Relaxed structures from a DFT study of interstitial F in In2O3 (Ia-3)

They can include metastable forms and reference structures, such as a clean host or a free molecule. Learned potentials proposed many of the starting structures, and made any amorphous part.

A periodic cell (FIn32O48, charge -1), relaxed in r2SCAN:
81
Lattice="0 0 -10.1568 0 10.1568 0 10.1568 0 0" pbc="T T T"
In 7.612 7.295 -10.153
In 0.081 0.079 -10.082
In 2.494 2.857 -10.105
O 3.82 1.364 -9.281
O 6.501 3.747 -9.204
O 1.422 6.434 -9.219
O 8.749 8.838 -9.195
O 9.091 1.457 -8.806
O 0.881 3.821 -8.797
O 6.029 6.505 -8.824
O 4.117 8.745 -8.834
O 6.435 0.944 -8.741
F 1.448 1.449 -8.715
O 3.717 4.105 -8.728
O 8.787 6.079 -8.738
O 1.358 9.09 -8.704
In 5.099 2.527 -7.99
In 10.15 7.614 -7.965
In 2.858 0.056 -7.67
In 2.174 5.099 -7.635
In 7.278 5.074 -7.628
In 7.96 10.155 -7.62
In 0.057 2.492 -7.305
In 5.058 7.626 -7.288
O 8.817 4.1 -6.516
O 3.726 6.046 -6.513
O 6.415 9.177 -6.508
O 4.106 1.434 -6.446
O 6.047 3.65 -6.437
O 0.96 6.5 -6.416
O 9.17 8.714 -6.413
O 1.365 0.88 -6.342
O 1.436 3.717 -6.057
O 6.49 6.412 -6.056
O 3.648 8.816 -6.062
O 8.745 1.328 -6.046
In 5.069 0 -5.103
In 2.528 2.173 -5.063
In 7.627 2.875 -5.105
In 0.001 5.059 -5.094
In 5.064 5.063 -5.1
In 2.536 7.276 -5.088
In 7.608 7.947 -5.084
In 10.141 10.135 -5.049
O 6.506 1.339 -4.134
O 3.651 3.726 -4.117
O 8.735 6.412 -4.117
O 1.424 8.786 -4.083
O 4.107 6.489 -3.751
O 6.046 8.734 -3.75
O 3.748 0.959 -3.661
O 0.945 1.421 -3.728
O 9.178 3.654 -3.747
O 6.412 4.106 -3.674
O 1.34 6.029 -3.657
O 8.809 9.163 -3.646
In 5.076 2.535 -2.885
In 0.01 7.612 -2.866
In 7.296 0.01 -2.551
In 7.948 5.078 -2.555
In 2.876 5.057 -2.536
In 2.198 10.15 -2.549
In 10.156 2.543 -2.203
In 5.079 7.607 -2.215
O 8.838 0.967 -1.414
O 6.079 1.423 -1.376
O 1.33 4.116 -1.417
O 6.413 6.045 -1.429
O 9.164 6.516 -1.354
O 3.749 9.169 -1.449
O 4.1 3.647 -1.346
O 0.967 8.749 -1.324
O 1.458 1.357 -1.072
O 8.714 3.749 -0.993
O 3.654 6.415 -0.985
O 6.516 8.809 -0.999
In 7.613 2.197 -0.012
In 5.059 5.068 -0.006
In 10.136 5.114 -0.022
In 2.544 7.96 -0.008
In 5.114 10.14 -0.027

A periodic cell (FIn32O48, charge +1), relaxed in r2SCAN:
81
Lattice="0 0 -10.1568 0 10.1568 0 10.1568 0 0" pbc="T T T"
In 7.605 2.192 -10.149
In 2.557 2.89 -10.139
In 0.003 5.105 -10.12
In 5.083 5.08 -10.147
In 7.612 7.267 -10.15
In 2.561 7.948 -10.143
O 3.659 1.334 -9.199
O 6.504 3.737 -9.183
O 1.447 6.417 -9.178
O 8.745 8.809 -9.222
O 6.414 0.962 -8.752
O 9.19 1.414 -8.826
O 0.971 3.644 -8.803
O 6.054 6.493 -8.809
O 4.123 8.725 -8.821
O 3.744 4.105 -8.716
O 8.812 6.034 -8.718
O 1.341 9.188 -8.719
In 5.109 2.545 -7.983
In 0.007 7.578 -8.005
In 7.918 10.121 -7.665
In 2.205 5.087 -7.61
In 7.284 5.059 -7.604
In 2.908 10.14 -7.638
In 10.143 2.524 -7.275
In 5.076 7.6 -7.278
O 1.374 0.963 -6.455
O 4.17 1.391 -6.462
O 8.829 4.087 -6.467
O 3.745 6.038 -6.49
O 9.09 8.6 -6.511
O 6.399 9.171 -6.506
O 6.064 3.629 -6.409
O 0.981 6.527 -6.404
O 8.723 1.268 -6.105
O 1.424 3.744 -6.058
O 6.504 6.401 -6.053
O 3.645 8.817 -6.042
In 0.014 9.9 -5.33
In 2.699 2.29 -5.243
In 7.656 2.856 -5.061
In 0.009 5.096 -5.062
In 5.117 5.082 -5.072
In 2.565 7.272 -5.063
In 7.573 7.93 -5.067
In 5.088 10.141 -5.079
O 6.493 1.337 -4.115
O 3.692 3.765 -4.115
O 8.734 6.425 -4.104
O 1.433 8.884 -4.106
F 9.998 1.395 -3.951
O 3.692 1.019 -3.664
O 9.228 3.707 -3.662
O 6.454 4.101 -3.652
O 4.133 6.508 -3.73
O 6.037 8.743 -3.729
O 8.821 9.162 -3.719
O 1.341 1.705 -3.609
O 1.357 6.085 -3.642
In 5.105 2.561 -2.871
In 10.145 7.628 -2.872
In 7.308 0.003 -2.557
In 2.897 5.095 -2.532
In 7.962 5.104 -2.528
In 2.256 10.107 -2.483
In 5.105 7.606 -2.186
In 10.126 2.664 -2.012
O 8.83 0.997 -1.423
O 6.06 1.419 -1.353
O 1.365 4.163 -1.368
O 6.422 6.044 -1.416
O 3.773 9.172 -1.413
O 4.112 3.658 -1.34
O 9.199 6.519 -1.325
O 0.991 8.732 -1.338
O 1.422 1.349 -0.981
O 3.668 6.422 -0.963
O 6.531 8.819 -0.981
O 8.692 3.793 -0.891
In 0.001 10.154 0
In 5.101 10.151 -0.009

A periodic cell (FIn32O48, charge +1, atomic moments summing to 1.8 μB), relaxed in r2SCAN:
81
Lattice="0 0 -10.1568 0 10.1568 0 10.1568 0 0" pbc="T T T"
O 3.625 1.356 -9.192
O 6.473 3.757 -9.199
O 1.406 6.471 -9.189
O 8.735 8.844 -9.207
O 9.141 1.456 -8.852
O 1.333 9.281 -8.92
O 0.942 3.679 -8.841
O 3.712 4.125 -8.75
O 6.025 6.519 -8.828
O 4.074 8.745 -8.797
O 6.392 0.989 -8.742
O 8.797 6.073 -8.741
In 5.042 2.553 -7.97
In 0.01 7.661 -7.959
In 7.931 0.027 -7.653
In 2.174 5.084 -7.657
In 7.253 5.093 -7.635
In 2.85 10.144 -7.602
In 10.096 2.58 -7.32
In 5.071 7.613 -7.287
O 1.333 1.113 -6.558
O 8.771 4.103 -6.513
O 3.684 6.077 -6.525
F 1.411 8.754 -6.526
O 6.409 9.209 -6.512
O 4.09 1.424 -6.42
O 6.008 3.668 -6.432
O 0.872 6.348 -6.446
O 9.047 8.707 -6.448
O 8.73 1.33 -6.075
O 1.398 3.746 -6.057
O 6.475 6.427 -6.059
O 3.807 8.819 -5.985
In 5.104 0.051 -5.056
In 2.54 2.224 -5.078
In 7.587 2.88 -5.107
In 5.045 5.102 -5.093
In 10.097 5.054 -5.058
In 2.492 7.304 -5.125
In 7.574 7.95 -5.058
In 0.034 10.116 -5.148
O 6.504 1.363 -4.102
O 3.629 3.762 -4.123
O 8.694 6.415 -4.102
O 1.45 8.817 -3.998
O 0.962 1.426 -3.78
O 4.08 6.526 -3.755
O 3.739 1.012 -3.652
O 9.144 3.649 -3.749
O 6.394 4.13 -3.676
O 1.308 6.061 -3.689
O 6.051 8.753 -3.727
O 8.824 9.192 -3.684
In 5.074 2.578 -2.878
In 10.125 7.611 -2.888
In 2.857 5.112 -2.559
In 7.273 0.005 -2.546
In 2.208 0.056 -2.529
In 7.92 5.082 -2.536
In 10.147 2.566 -2.23
In 5.061 7.633 -2.211
O 8.792 1.007 -1.461
O 6.027 1.436 -1.353
O 4.084 3.679 -1.355
O 1.318 4.145 -1.445
O 6.397 6.068 -1.43
O 9.165 6.524 -1.351
O 0.946 8.758 -1.364
O 3.727 9.212 -1.428
O 1.399 1.383 -1.006
O 8.716 3.759 -0.984
O 3.634 6.439 -0.984
O 6.487 8.836 -0.965
In 10.102 0.057 -0.058
In 5.054 0.022 -0.002
In 7.576 2.232 -0.03
In 2.519 2.9 -0.019
In 5.055 5.096 -0.015
In 10.134 5.109 -0.012
In 7.601 7.296 -0.001
In 2.543 7.977 -0.029

A periodic cell (FIn32O48, atomic moments summing to 0.9 μB), relaxed in r2SCAN:
81
Lattice="0 0 -10.1568 0 10.1568 0 10.1568 0 0" pbc="T T T"
In 2.583 7.945 -10.15
In 7.643 2.184 -10.14
In 0.053 10.127 -10.118
O 3.68 1.34 -9.208
O 6.534 3.731 -9.191
O 1.45 6.415 -9.191
O 8.763 8.788 -9.163
O 9.232 1.418 -8.802
O 1.002 3.652 -8.822
O 6.08 6.492 -8.823
O 4.14 8.737 -8.824
O 6.439 0.961 -8.741
O 3.771 4.107 -8.745
O 8.847 6.029 -8.73
O 1.375 9.166 -8.716
In 5.109 2.539 -7.962
In 0.019 7.61 -7.942
In 2.889 0.012 -7.628
In 2.24 5.088 -7.634
In 7.309 5.062 -7.613
In 7.973 10.132 -7.635
In 0.033 2.554 -7.28
In 5.099 7.602 -7.294
O 1.342 0.977 -6.486
O 8.856 4.115 -6.487
O 3.772 6.046 -6.501
O 6.43 9.167 -6.521
O 4.11 1.423 -6.449
O 6.086 3.647 -6.418
O 1.021 6.522 -6.426
O 9.21 8.749 -6.397
O 8.716 1.356 -6.159
O 1.47 3.757 -6.07
O 6.535 6.415 -6.055
O 3.664 8.811 -6.074
In 2.581 2.218 -5.108
In 0.057 5.122 -5.105
In 5.124 5.073 -5.082
In 2.575 7.295 -5.069
In 7.636 7.957 -5.085
In 5.065 10.128 -5.115
In 10.118 0.067 -5.013
In 7.686 2.868 -5.036
O 6.354 1.359 -4.197
O 3.689 3.748 -4.118
O 8.764 6.433 -4.126
O 1.439 8.844 -4.104
O 6.069 8.754 -3.75
O 3.753 0.961 -3.664
O 1.113 1.467 -3.721
O 9.305 3.824 -3.721
O 1.398 6.077 -3.657
O 4.159 6.507 -3.742
F 8.736 1.442 -3.644
O 6.478 4.099 -3.649
O 8.831 9.083 -3.615
In 5.094 2.552 -2.893
In 0.05 7.605 -2.87
In 7.325 0.042 -2.575
In 2.908 5.08 -2.542
In 8.008 5.097 -2.537
In 2.228 10.149 -2.524
In 10.137 2.501 -2.216
In 5.126 7.624 -2.203
O 6.087 1.431 -1.373
O 4.139 3.654 -1.35
O 1.368 4.099 -1.432
O 6.458 6.045 -1.43
O 3.772 9.185 -1.431
O 8.828 0.887 -1.256
O 9.227 6.498 -1.332
O 1.018 8.715 -1.325
O 1.435 1.329 -0.964
O 8.755 3.711 -0.979
O 3.695 6.416 -0.975
O 6.538 8.817 -0.98
In 2.56 2.878 -0.018
In 0.032 5.064 -0.009
In 5.116 5.072 -0.009
In 7.649 7.275 -0.003
In 5.115 10.156 -0.017

A periodic cell (FIn64O96, charge -1), relaxed in r2SCAN:
161
Lattice="-10.1568 -10.1568 0 -10.1568 0 -10.1568 0 -10.1568 -10.1568" pbc="T T T"
In -20.236 -20.236 -20.236
O -11.566 -11.481 -19.341
O -14.27 -13.808 -18.975
F -18.863 -18.862 -18.862
O -16.594 -16.205 -18.881
In -13.043 -15.234 -17.779
In -12.368 -10.157 -17.772
In -10.105 -7.658 -17.462
In -15.242 -12.699 -17.432
O -16.584 -14.263 -16.661
O -13.905 -11.132 -16.661
O -16.206 -18.882 -16.593
O -14.263 -16.661 -16.584
O -11.142 -11.598 -16.565
O -8.792 -9.27 -16.48
O -18.882 -16.594 -16.205
O -13.82 -13.901 -16.205
O -11.573 -8.828 -16.198
In -12.699 -17.433 -15.242
In -15.248 -15.248 -15.247
In -17.78 -13.042 -15.234
In -12.701 -12.363 -15.238
In -10.175 -10.173 -15.193
In -7.628 -7.979 -15.212
In -10.157 -5.092 -15.243
O -13.808 -18.975 -14.269
O -16.662 -16.584 -14.263
O -11.584 -13.902 -14.267
O -13.809 -8.814 -14.277
O -8.729 -11.518 -14.234
O -11.132 -16.661 -13.905
O -16.206 -13.82 -13.901
O -14.268 -11.583 -13.902
O -11.126 -6.502 -13.887
O -13.901 -16.205 -13.819
O -18.976 -14.27 -13.807
O -8.815 -14.277 -13.809
O -11.506 -11.147 -13.793
O -6.413 -9.196 -13.802
O -9.198 -8.736 -13.836
In -15.234 -17.779 -13.042
In -10.15 -12.707 -13.032
In -17.433 -15.242 -12.698
In -12.363 -15.238 -12.701
In -7.964 -10.155 -12.684
In -2.866 -10.152 -12.687
In -13.034 -10.149 -12.707
In -12.353 -5.076 -12.698
In -10.157 -17.772 -12.367
In -15.238 -12.701 -12.363
In -5.076 -12.698 -12.353
In -10.158 -7.614 -12.336
O -11.481 -19.341 -11.566
O -8.828 -16.198 -11.572
O -13.902 -14.268 -11.583
O -16.566 -11.142 -11.598
O -6.416 -11.123 -11.581
O -11.491 -9.191 -11.579
O -8.814 -6.047 -11.578
O -11.148 -13.794 -11.505
O -19.342 -11.565 -11.48
O -9.191 -11.579 -11.49
O -14.235 -8.729 -11.518
O -4.112 -8.734 -11.503
O -6.047 -6.509 -11.497
O -11.126 -3.655 -11.495
O -11.598 -16.566 -11.142
O -16.662 -13.905 -11.132
O -6.502 -13.888 -11.126
O -13.794 -11.505 -11.147
O -3.655 -11.495 -11.126
O -8.726 -8.814 -11.104
O -11.581 -6.416 -11.122
In -10.173 -15.193 -10.174
In -5.093 -15.243 -10.157
In -17.773 -12.367 -10.156
In -7.614 -12.336 -10.157
In -15.194 -10.174 -10.173
In -10.153 -10.152 -10.152
In -5.082 -10.154 -10.157
In -12.685 -7.964 -10.155
In -2.555 -7.954 -10.165
In -7.619 -7.272 -10.15
In -10.158 -5.081 -10.154
In -5.083 -5.079 -10.155
In -12.688 -2.865 -10.152
In -7.658 -17.462 -10.104
In -12.708 -13.033 -10.149
O -16.481 -8.792 -9.269
O -8.737 -13.836 -9.197
O -11.579 -11.49 -9.191
O -6.508 -8.813 -9.189
O -13.803 -6.412 -9.196
O -3.662 -6.413 -9.188
O -8.728 -3.773 -9.195
O -9.27 -16.48 -8.791
O -14.279 -13.809 -8.814
O -16.198 -11.573 -8.828
O -6.046 -11.578 -8.814
O -11.105 -8.726 -8.814
O -1.082 -8.705 -8.801
O -9.189 -6.508 -8.813
O -11.519 -14.234 -8.728
O -8.815 -11.105 -8.725
O -13.837 -9.197 -8.736
O -3.774 -9.195 -8.727
O -6.421 -6.048 -8.729
O -11.504 -4.111 -8.733
O -8.802 -1.081 -8.704
In -10.155 -12.684 -7.964
In -15.212 -7.627 -7.978
In -5.08 -7.616 -7.961
In -10.166 -2.554 -7.954
In -17.462 -10.104 -7.658
In -7.98 -15.212 -7.627
In -12.337 -10.157 -7.613
In -7.272 -10.151 -7.619
In -7.962 -5.079 -7.616
In -2.876 -5.079 -7.614
In -10.151 -7.619 -7.272
In -5.09 -2.527 -7.278
O -13.888 -11.126 -6.502
O -8.813 -9.189 -6.508
O -1.338 -6.059 -6.506
O -11.498 -6.047 -6.509
O -6.421 -4.111 -6.501
O -9.197 -13.802 -6.412
O -11.123 -11.581 -6.416
O -6.049 -8.73 -6.421
O -4.111 -6.501 -6.42
O -9.189 -3.662 -6.413
O -6.506 -1.338 -6.059
O -6.51 -11.498 -6.047
O -11.578 -8.814 -6.046
O -8.73 -6.421 -6.048
O -3.657 -3.734 -6.047
In -12.698 -12.353 -5.075
In -15.244 -10.157 -5.092
In -10.155 -10.157 -5.081
In -5.079 -10.155 -5.082
In -7.617 -7.961 -5.079
In -2.527 -7.279 -5.09
In -10.156 -5.082 -5.078
In -5.078 -5.078 -5.077
In -7.615 -2.876 -5.079
O -8.734 -11.503 -4.111
O -6.502 -6.42 -4.111
O -1.419 -3.733 -4.107
O -9.196 -8.728 -3.774
O -11.496 -11.126 -3.654
O -6.414 -9.188 -3.661
O -3.734 -6.047 -3.657
O -6.048 -3.657 -3.734
O -4.108 -1.419 -3.733
In -10.152 -12.687 -2.865
In -5.08 -7.615 -2.875
In -7.955 -10.165 -2.554
In -7.279 -5.09 -2.527
O -3.734 -4.108 -1.419
O -6.059 -6.506 -1.338
O -8.705 -8.801 -1.081

A periodic cell (FIn32O48, charge +1), relaxed in HSE06:
81
Lattice="0 0 -10.1568 0 10.1568 0 10.1568 0 0" pbc="T T T"
In 7.61 7.27 -10.152
In 7.598 2.188 -10.147
In 2.556 2.893 -10.136
In 0.001 5.115 -10.111
In 5.081 5.079 -10.149
In 2.558 7.952 -10.145
O 3.658 1.335 -9.197
O 6.492 3.731 -9.18
O 1.444 6.421 -9.172
O 8.747 8.809 -9.221
O 6.412 0.962 -8.756
O 9.189 1.411 -8.832
O 0.968 3.649 -8.795
O 6.057 6.489 -8.809
O 4.118 8.728 -8.818
O 3.738 4.106 -8.722
O 8.807 6.038 -8.716
O 1.34 9.187 -8.725
In 5.101 2.545 -7.985
In 0.008 7.575 -8.004
In 7.915 10.122 -7.669
In 2.202 5.081 -7.603
In 7.279 5.058 -7.603
In 2.906 10.136 -7.636
In 10.143 2.518 -7.274
In 5.074 7.598 -7.279
O 4.167 1.388 -6.468
O 8.825 4.078 -6.455
O 3.742 6.042 -6.488
O 9.087 8.591 -6.517
O 6.403 9.162 -6.505
O 1.372 0.952 -6.446
O 6.062 3.635 -6.416
O 0.98 6.513 -6.402
O 8.725 1.263 -6.114
O 1.427 3.73 -6.055
O 6.497 6.398 -6.051
O 3.651 8.812 -6.044
In 0.002 9.885 -5.344
In 2.707 2.274 -5.234
In 7.643 2.853 -5.071
In 0.012 5.084 -5.052
In 5.109 5.079 -5.07
In 2.562 7.273 -5.066
In 7.572 7.922 -5.065
In 5.091 10.136 -5.075
O 6.507 1.334 -4.115
O 3.694 3.757 -4.113
O 8.741 6.424 -4.101
O 1.427 8.897 -4.109
F 10.117 1.433 -3.987
O 3.724 0.996 -3.675
O 6.454 4.093 -3.659
O 4.125 6.504 -3.727
O 6.047 8.737 -3.729
O 8.822 9.163 -3.725
O 1.311 1.758 -3.598
O 9.224 3.703 -3.643
O 1.36 6.091 -3.642
In 5.101 2.547 -2.876
In 10.147 7.634 -2.872
In 7.306 0.002 -2.559
In 2.898 5.095 -2.53
In 7.959 5.105 -2.532
In 2.27 10.122 -2.494
In 5.103 7.608 -2.188
In 10.11 2.682 -1.974
O 8.826 1.004 -1.429
O 6.06 1.415 -1.355
O 1.363 4.171 -1.354
O 6.422 6.047 -1.416
O 3.771 9.171 -1.41
O 4.106 3.661 -1.348
O 9.194 6.521 -1.327
O 1.001 8.746 -1.349
O 1.413 1.36 -0.985
O 3.67 6.426 -0.962
O 6.526 8.819 -0.985
O 8.685 3.8 -0.872
In 0.003 10.155 -0.004
In 5.097 10.151 -0.01

A periodic cell (FIn32O48, charge -1), relaxed in HSE06:
81
Lattice="0 0 -10.1568 0 10.1568 0 10.1568 0 0" pbc="T T T"
In 7.614 7.295 -10.152
In 0.078 0.078 -10.085
In 2.495 2.85 -10.106
O 3.827 1.365 -9.281
O 6.498 3.745 -9.201
O 1.421 6.438 -9.213
O 8.751 8.837 -9.193
O 9.09 1.454 -8.808
O 0.881 3.827 -8.796
O 6.03 6.502 -8.823
O 4.109 8.747 -8.828
O 6.439 0.949 -8.743
F 1.454 1.454 -8.71
O 3.712 4.102 -8.738
O 8.785 6.08 -8.741
O 1.355 9.089 -8.707
In 5.096 2.526 -7.99
In 10.149 7.614 -7.965
In 2.851 0.057 -7.668
In 2.172 5.095 -7.636
In 7.275 5.076 -7.626
In 7.96 10.156 -7.621
In 0.058 2.494 -7.313
In 5.06 7.626 -7.285
O 4.103 1.424 -6.451
O 8.812 4.099 -6.512
O 3.724 6.046 -6.512
O 6.417 9.178 -6.506
O 6.047 3.651 -6.439
O 0.962 6.497 -6.417
O 9.169 8.718 -6.415
O 1.366 0.881 -6.335
O 8.748 1.335 -6.054
O 1.425 3.711 -6.06
O 6.488 6.414 -6.058
O 3.651 8.812 -6.063
In 2.527 2.172 -5.067
In 7.627 2.877 -5.103
In 5.065 5.064 -5.098
In 10.155 5.06 -5.094
In 2.537 7.274 -5.086
In 7.609 7.949 -5.085
In 5.069 10.154 -5.102
In 10.141 10.139 -5.049
O 6.503 1.339 -4.132
O 3.651 3.724 -4.116
O 8.736 6.416 -4.113
O 1.422 8.784 -4.082
O 3.746 0.961 -3.665
O 0.95 1.42 -3.725
O 9.178 3.656 -3.746
O 6.415 4.104 -3.675
O 1.34 6.029 -3.66
O 4.106 6.487 -3.748
O 6.05 8.735 -3.747
O 8.809 9.165 -3.649
In 5.077 2.536 -2.889
In 0.01 7.614 -2.868
In 7.95 5.077 -2.554
In 7.295 0.01 -2.549
In 2.878 5.059 -2.536
In 2.198 10.148 -2.549
In 0 2.541 -2.203
In 5.078 7.608 -2.214
O 8.838 0.97 -1.413
O 6.08 1.421 -1.378
O 4.101 3.65 -1.351
O 1.335 4.108 -1.415
O 6.417 6.049 -1.427
O 9.166 6.513 -1.354
O 3.748 9.168 -1.444
O 0.97 8.75 -1.325
O 1.456 1.354 -1.073
O 8.719 3.748 -0.994
O 3.657 6.416 -0.985
O 6.514 8.808 -0.997
In 7.615 2.197 -0.014
In 5.061 5.069 -0.008
In 10.14 5.114 -0.022
In 2.542 7.959 -0.007
In 5.114 10.14 -0.023

A periodic cell (FIn32O48, net moment 1 μB), relaxed in HSE06:
81
Lattice="0 0 -10.1568 0 10.1568 0 10.1568 0 0" pbc="T T T"
In 7.605 7.279 -10.153
In 0.027 0.02 -10.144
O 3.849 1.296 -9.288
O 6.481 3.738 -9.201
O 1.428 6.439 -9.207
O 8.75 8.808 -9.196
O 9.175 1.419 -8.801
O 3.638 4.086 -8.802
O 6.042 6.493 -8.824
O 4.11 8.726 -8.831
O 6.475 0.957 -8.745
O 8.808 6.064 -8.745
O 1.352 9.194 -8.742
O 0.447 4.05 -8.566
F 1.639 2.127 -8.542
In 5.095 2.515 -7.992
In 0.013 7.627 -7.965
In 2.859 0.07 -7.673
In 2.196 5.093 -7.606
In 7.278 5.068 -7.622
In 7.969 10.132 -7.621
In 5.065 7.619 -7.288
In 10.136 2.431 -7.174
O 4.093 1.415 -6.463
O 8.78 4.089 -6.462
O 3.739 6.035 -6.518
O 6.417 9.167 -6.517
O 1.344 0.854 -6.365
O 6.028 3.639 -6.449
O 0.971 6.49 -6.418
O 9.177 8.704 -6.42
O 1.416 3.703 -6.057
O 6.488 6.403 -6.064
O 3.647 8.806 -6.076
O 8.709 1.297 -6.014
In 2.528 2.161 -5.076
In 7.605 2.872 -5.086
In 5.067 5.054 -5.105
In 10.154 5.055 -5.08
In 2.546 7.267 -5.092
In 7.605 7.938 -5.092
In 5.068 10.134 -5.112
In 10.145 10.112 -5.039
O 6.496 1.321 -4.14
O 3.649 3.712 -4.12
O 8.736 6.407 -4.123
O 1.43 8.769 -4.091
O 4.105 6.48 -3.762
O 6.051 8.724 -3.756
O 3.743 0.948 -3.678
O 0.964 1.405 -3.715
O 9.19 3.642 -3.729
O 6.416 4.094 -3.687
O 8.809 9.16 -3.652
O 1.337 6.007 -3.641
In 5.1 2.509 -2.922
In 0.009 7.611 -2.897
In 7.291 0.001 -2.559
In 2.894 5.062 -2.551
In 7.938 5.068 -2.57
In 2.21 10.12 -2.557
In 0.007 2.526 -2.193
In 5.083 7.599 -2.229
O 8.837 0.969 -1.419
O 6.091 1.413 -1.376
O 4.171 3.661 -1.398
O 6.416 6.041 -1.434
O 9.139 6.543 -1.389
O 3.762 9.158 -1.45
O 1.388 4.07 -1.322
O 0.976 8.717 -1.339
O 1.46 1.308 -1.028
O 8.743 3.754 -0.993
O 3.655 6.406 -0.994
O 6.531 8.794 -1.008
In 2.7 2.756 -0.128
In 10.143 5.205 -0.135
In 7.636 2.2 -0.003
In 5.066 5.088 -0.006
In 2.559 7.968 -0.012
In 5.16 10.1 -0.02

A periodic cell (FIn32O48, net moment 1 μB), relaxed in HSE06:
81
Lattice="0 0 -10.1568 0 10.1568 0 10.1568 0 0" pbc="T T T"
In 7.672 2.168 -10.141
In 7.676 7.242 -10.14
In 0.084 10.142 -10.075
O 3.692 1.342 -9.202
O 6.543 3.711 -9.211
O 1.46 6.408 -9.188
O 8.771 8.784 -9.144
O 6.449 0.958 -8.763
O 9.229 1.415 -8.756
O 1.017 3.648 -8.82
O 3.781 4.097 -8.753
O 6.089 6.473 -8.824
O 4.144 8.73 -8.824
O 8.862 6.019 -8.746
O 1.393 9.156 -8.71
In 5.12 2.537 -7.961
In 0.026 7.603 -7.95
In 2.907 0.012 -7.64
In 7.984 0.006 -7.597
In 2.249 5.07 -7.635
In 7.312 5.074 -7.635
In 0.053 2.541 -7.267
In 5.117 7.591 -7.304
O 1.382 0.969 -6.489
O 6.097 3.702 -6.461
O 8.886 4.148 -6.523
O 3.779 6.039 -6.503
O 6.428 9.165 -6.499
O 4.122 1.414 -6.436
O 1.027 6.512 -6.432
O 9.215 8.746 -6.406
O 8.769 1.365 -6.057
O 1.482 3.743 -6.062
O 3.644 8.777 -6.099
O 6.542 6.433 -6.049
In 0.01 0.018 -5.06
In 2.565 2.197 -5.071
In 7.751 2.986 -5.095
In 0.076 5.13 -5.096
In 5.132 5.08 -5.087
In 2.576 7.268 -5.074
In 7.656 7.976 -5.077
In 4.983 10.036 -5.094
O 6.141 1.585 -4.641
O 3.697 3.746 -4.109
O 8.78 6.456 -4.12
O 1.466 8.826 -4.107
O 3.745 0.958 -3.657
O 0.992 1.421 -3.731
O 9.335 3.809 -3.74
O 6.485 4.107 -3.664
O 1.418 6.077 -3.656
O 4.18 6.521 -3.745
O 6.111 8.841 -3.697
O 8.872 9.144 -3.626
F 8.063 1.657 -3.413
In 5.095 2.557 -2.891
In 0.061 7.612 -2.876
In 8.026 5.09 -2.553
In 2.918 5.077 -2.536
In 2.216 10.153 -2.522
In 7.42 10.048 -2.39
In 10.11 2.49 -2.228
In 5.125 7.615 -2.188
O 6.089 1.361 -1.446
O 1.381 4.09 -1.437
O 6.474 6.043 -1.432
O 3.775 9.172 -1.427
O 4.152 3.649 -1.348
O 9.239 6.487 -1.342
O 1.027 8.717 -1.324
O 8.882 0.864 -1.222
O 1.452 1.336 -0.974
O 8.772 3.696 -0.989
O 3.708 6.405 -0.978
O 6.525 8.764 -0.914
In 5.098 0 -0.019
In 2.565 2.879 -0.022
In 0.05 5.05 -0.017
In 5.131 5.057 -0.017
In 2.585 7.935 -0.001

A periodic cell (FIn32O48, charge +1, net moment 2 μB), relaxed in HSE06:
81
Lattice="0 0 -10.1568 0 10.1568 0 10.1568 0 0" pbc="T T T"
In 2.602 7.963 -10.152
In 5.061 0.025 -10.149
In 7.587 7.298 -10.148
O 3.623 1.357 -9.191
O 6.47 3.757 -9.196
O 1.394 6.496 -9.173
O 8.736 8.845 -9.21
O 1.327 9.283 -9.003
O 9.122 1.465 -8.858
O 0.951 3.697 -8.839
O 3.723 4.118 -8.768
O 6.013 6.525 -8.815
O 4.064 8.763 -8.769
O 6.393 0.991 -8.749
O 8.786 6.069 -8.749
In 5.051 2.542 -7.974
In 10.131 7.655 -7.974
In 2.215 5.107 -7.709
In 7.922 0.01 -7.64
In 7.235 5.098 -7.632
In 2.863 10.145 -7.586
In 10.063 2.587 -7.347
In 5.076 7.641 -7.252
O 1.337 1.16 -6.561
F 1.421 8.704 -6.567
O 8.761 4.097 -6.51
O 3.67 6.085 -6.511
O 6.42 9.214 -6.512
O 4.086 1.419 -6.427
O 6.006 3.667 -6.436
O 0.876 6.263 -6.439
O 9.08 8.693 -6.444
O 8.738 1.33 -6.084
O 1.394 3.775 -6.089
O 6.465 6.421 -6.053
O 3.799 8.815 -5.943
In 5.117 0.031 -5.072
In 2.573 2.206 -5.071
In 7.576 2.869 -5.112
In 5.046 5.096 -5.092
In 2.532 7.316 -5.093
In 7.574 7.968 -5.087
In 0.014 10.135 -5.138
In 10.047 5.056 -5.029
O 6.508 1.354 -4.106
O 3.62 3.762 -4.131
O 8.663 6.41 -4.098
O 1.44 8.821 -3.925
O 0.98 1.429 -3.791
O 3.764 1.016 -3.654
O 9.138 3.64 -3.749
O 6.393 4.115 -3.675
O 1.304 6.073 -3.704
O 4.086 6.505 -3.733
O 6.069 8.746 -3.717
O 8.832 9.189 -3.687
In 5.08 2.575 -2.882
In 10.082 7.586 -2.912
In 2.854 5.105 -2.561
In 7.267 0 -2.549
In 2.25 0.1 -2.525
In 7.906 5.077 -2.529
In 10.147 2.568 -2.236
In 5.072 7.632 -2.21
O 8.791 1.009 -1.473
O 6.032 1.435 -1.355
O 4.085 3.684 -1.364
O 1.317 4.145 -1.437
O 6.403 6.071 -1.419
O 0.973 8.755 -1.37
O 3.726 9.207 -1.413
O 9.166 6.529 -1.347
O 1.393 1.387 -1.021
O 8.713 3.756 -0.993
O 3.644 6.435 -0.983
O 6.477 8.835 -0.961
In 10.069 0.097 -0.051
In 7.564 2.234 -0.031
In 2.527 2.9 -0.025
In 5.068 5.094 -0.016
In 10.124 5.106 -0.015
